Relaxed structures: ZrNbCu2Sn4

The Zr and Nb atoms of ZrNbCu2Sn4 were arranged in different patterns on the sites that they share. All patterns used one cell of 24 atoms with 6 of these sites, and the atoms and the lattice relaxed.

ZrNbCu2Sn4 (Cmm2), P4mm order, relaxed in r2SCAN:
{"group": "Cmm2", "cell": {"a": 5.78, "b": 5.786, "c": 9.264}, "sites": [["Cu", "4c", 0.25, 0.25, 0.2594], ["Nb", "2b", 0, 0.5, 0.5131], ["Sn", "2a", 0, 0, 0.4333], ["Sn", "2b", 0, 0.5, 0.0842], ["Sn", "4c", 0.25, 0.25, 0.7498], ["Zr", "2a", 0, 0, 0]]}

ZrNbCu2Sn4 (Cmm2), P4mm order, relaxed in PBEsol:
{"group": "Cmm2", "cell": {"a": 5.745, "b": 5.75, "c": 9.15}, "sites": [["Cu", "4c", 0.25, 0.25, 0.259], ["Nb", "2b", 0, 0.5, 0.5122], ["Sn", "2a", 0, 0, 0.4351], ["Sn", "2b", 0, 0.5, 0.0814], ["Sn", "4c", 0.25, 0.25, 0.7505], ["Zr", "2a", 0, 0, 0.001]]}

ZrNbCu2Sn4 (Cmm2), Cmm2 order, relaxed in PBEsol:
{"group": "Cmm2", "cell": {"a": 5.749, "b": 17.22, "c": 9.154}, "sites": [["Cu", "4c", 0.25, 0.25, 0.7412], ["Cu", "8f", 0.2454, 0.0841, 0.7394], ["Nb", "2b", 0, 0.5, 0.0021], ["Nb", "4e", 0, 0.3354, 0.4821], ["Sn", "2a", 0, 0, 0.9174], ["Sn", "2b", 0, 0.5, 0.5652], ["Sn", "4c", 0.25, 0.25, 0.2448], ["Sn", "4e", 0, 0.1695, 0.5618], ["Sn", "4e", 0, 0.3359, 0.9178], ["Sn", "8f", 0.249, 0.4167, 0.2419], ["Zr", "2a", 0, 0, 0.4899], ["Zr", "4e", 0, 0.1682, 0.9944]]}

ZrNbCu2Sn4 (Cm), relaxed in PBEsol:
{"group": "Cm", "cell": {"a": 17.255, "b": 5.751, "c": 9.129, "beta": 90.1}, "sites": [["Cu", "4b", 0.0888, 0.2502, 0.26], ["Cu", "4b", 0.2522, 0.255, 0.2596], ["Cu", "4b", 0.409, 0.2487, 0.2603], ["Nb", "2a", 0.1652, 0, 0.5177], ["Nb", "2a", 0.3335, 0, 0.9963], ["Nb", "2a", 0.3344, 0.5, 0.5192], ["Sn", "2a", 0.17, 0.5, 0.4402], ["Sn", "2a", 0.1711, 0, 0.0807], ["Sn", "2a", 0.3293, 0, 0.4443], ["Sn", "2a", 0.3329, 0.5, 0.0736], ["Sn", "2a", 0.4976, 0, 0.0929], ["Sn", "2a", 0.4992, 0.5, 0.4265], ["Sn", "4b", 0.0832, 0.2494, 0.7566], ["Sn", "4b", 0.25, 0.2496, 0.7569], ["Sn", "4b", 0.4168, 0.2501, 0.7582], ["Zr", "2a", 0.0018, 0, 0.0093], ["Zr", "2a", 0.1655, 0.5, 0.0056], ["Zr", "2a", 0.4994, 0, 0.5064]]}
